Tetragonal V3Ru2 from first principles

The starting structure is a calculated one, made by putting other elements into a structure from the Materials Project or the Crystallography Open Database and relaxing it with the learned potential PET-OMat.

Our DFT code relaxed the cell in r2SCAN, with our DFT code's soft PAW datasets, plane waves to 500 eV, Gaussian smearing of 0.1 eV. That geometry also served for the hybrid HSE06 (our DFT code). A copy was also relaxed with PBEsol (our DFT code).

Computing times, on virtual CPUs of a shared AMD EPYC server
Method | k-points | One run
r2SCAN (our DFT code) | 11×11×2 | 53 s on 1 CPU
r2SCAN (VASP) | 11×11×2 | not given
PBEsol (our DFT code) | 11×11×2 | 30 s on 1 CPU
r2SCAN+rVV10 (our DFT code) | 11×11×2 | 26 s on 1 CPU
HSE06 (our DFT code) | 10×10×2 | 38 s on 6 CPUs
One run is the wall time to compute the 10-atom cell from scratch, at fixed geometry with those k-points, plus any analysis of its bands, orbitals and charges, which differs between methods.

HSE06 tends to make a metal's bands too wide and its moments too large, so a GGA is often nearer to measurement. The density of states is a broadened average over interpolated bands, and can be 20% or more from the value at the Fermi level itself.

data_V3Ru2
_symmetry_space_group_name_H-M 'P4/mmm'
_symmetry_Int_Tables_number 123
_cell_length_a 2.975
_cell_length_b 2.975
_cell_length_c 14.976
_cell_angle_alpha 90
_cell_angle_beta 90
_cell_angle_gamma 90
loop_
_atom_site_label
_atom_site_fract_x
_atom_site_fract_y
_atom_site_fract_z
V1 0 0 0
V2 0.5 0.5 0.5
V3 0 0 0.202
V4 0 0 0.4042
Ru1 0.5 0.5 0.0994
Ru2 0.5 0.5 0.3002

Formation energy (eV/atom): r2SCAN gives −0.315, PBEsol gives −0.256
Volume per atom (Å³): r2SCAN gives 13.25, PBEsol gives 13.03
Bulk modulus (GPa): PBEsol gives 262
Density of states at E_F (states/eV per atom): r2SCAN gives 1.07, HSE06 gives 0.75, PBEsol gives 1.12
Shear modulus (GPa): PBEsol gives 93
Debye temperature from elasticity (K): PBEsol gives 456

It has no band gap in r2SCAN, and the states at the Fermi level are mainly V d and Ru d. It has none in HSE06 either.

At 0 K, PBEsol finds no imaginary vibration at the zone centre.